Relaxed structures: Zr2Ni2Sb

Films of Zr2Ni2Sb were cut with (100) or (101) faces. Each has the bulk's composition, and bare surfaces. Indices refer to the conventional cell of the ordered crystal (P4/mbm). The in-plane lattice was held at the bulk's, and all atoms relaxed.

Zr2Ni2Sb (P4/mbm), relaxed in PBEsol:
{"group": "P4/mbm", "cell": {"a": 6.8, "c": 3.624}, "sites": [["Ni", "4h", 0.1254, 0.3746, 0.5], ["Sb", "2b", 0, 0, 0.5], ["Zr", "4g", 0.1684, 0.6684, 0]]}

The (100) surface of Zr2Ni2Sb (P4/mbm), 10.2 Å film, relaxed in r2SCAN:
15
Lattice="6.8233 0 0 0 3.6874 0 0 0 22.0917" pbc="T T F"
Zr 4.534 0 6.738
Ni 2.586 1.844 6.822
Sb 0.026 1.844 7.588
Ni 4.291 1.844 8.474
Zr 2.239 0 8.802
Zr 5.698 0 9.905
Ni 0.853 1.844 10.167
Sb 3.412 1.844 11.046
Ni 5.971 1.844 11.925
Zr 1.125 0 12.186
Zr 4.585 0 13.29
Ni 2.532 1.844 13.617
Sb 6.797 1.844 14.503
Ni 4.237 1.844 15.27
Zr 2.289 0 15.354

The (100) surface of Zr2Ni2Sb (P4/mbm), 10.2 Å film, relaxed in PBEsol:
15
Lattice="6.8004 0 0 0 3.6238 0 0 0 22.0917" pbc="T T F"
Zr 4.525 0 6.747
Ni 2.576 1.812 6.842
Sb 0.033 1.812 7.582
Ni 4.275 1.812 8.494
Zr 2.229 0 8.807
Zr 5.678 0 9.902
Ni 0.846 1.812 10.171
Sb 3.4 1.812 11.046
Ni 5.954 1.812 11.921
Zr 1.122 0 12.19
Zr 4.571 0 13.284
Ni 2.525 1.812 13.598
Sb 6.767 1.812 14.51
Ni 4.224 1.812 15.249
Zr 2.276 0 15.344

The (101) surface of Zr2Ni2Sb (P4/mbm), 9.6 Å film, relaxed in r2SCAN:
30
Lattice="6.8233 0 0 0 7.7558 0 0 0 22.0719" pbc="T T F"
Zr 5.7 1.83 6.766
Ni 2.471 6.219 6.829
Sb 6.796 6.861 6.77
Ni 4.327 7.567 7.447
Zr 1.134 4.174 7.749
Ni 0.873 1.405 8.088
Zr 4.577 5.035 8.158
Sb 3.323 2.21 8.439
Ni 5.982 2.905 9.02
Zr 2.244 7.083 9.152
Zr 5.719 0.25 9.624
Ni 2.561 4.395 9.913
Sb 0.008 5.208 10.315
Ni 4.271 5.951 10.591
Zr 1.188 2.313 10.758
Zr 4.6 3.318 11.314
Ni 0.86 7.437 11.481
Sb 3.42 0.423 11.756
Ni 5.972 1.237 12.159
Zr 2.308 5.381 12.448
Zr 5.656 6.304 12.919
Ni 2.571 2.727 13.052
Sb 6.734 3.421 13.633
Zr 1.165 0.597 13.914
Ni 4.284 4.227 13.984
Zr 4.546 1.457 14.323
Ni 0.916 5.82 14.625
Ni 5.882 7.169 15.243
Zr 2.288 3.802 15.306
Sb 3.385 6.527 15.302

The (101) surface of Zr2Ni2Sb (P4/mbm), 9.6 Å film, relaxed in PBEsol:
30
Lattice="6.8004 0 0 0 7.7056 0 0 0 22.0719" pbc="T T F"
Zr 5.66 1.804 6.814
Sb 6.78 6.803 6.842
Ni 2.471 6.139 6.866
Ni 4.308 7.5 7.49
Zr 1.122 4.134 7.791
Ni 0.867 1.38 8.123
Zr 4.567 4.979 8.183
Sb 3.309 2.179 8.478
Ni 5.965 2.864 9.06
Zr 2.237 7.029 9.173
Zr 5.7 0.236 9.652
Ni 2.558 4.361 9.924
Sb 0.009 5.166 10.327
Ni 4.259 5.909 10.595
Zr 1.192 2.297 10.763
Zr 4.592 3.299 11.309
Ni 0.859 7.392 11.476
Sb 3.409 0.429 11.745
Ni 5.958 1.234 12.148
Zr 2.299 5.359 12.42
Zr 5.637 6.272 12.899
Ni 2.565 2.732 13.011
Sb 6.709 3.416 13.594
Zr 1.167 0.616 13.889
Ni 4.267 4.215 13.949
Zr 4.522 1.462 14.281
Ni 0.908 5.801 14.581
Sb 3.38 6.498 15.23
Ni 5.871 7.162 15.205
Zr 2.26 3.792 15.258
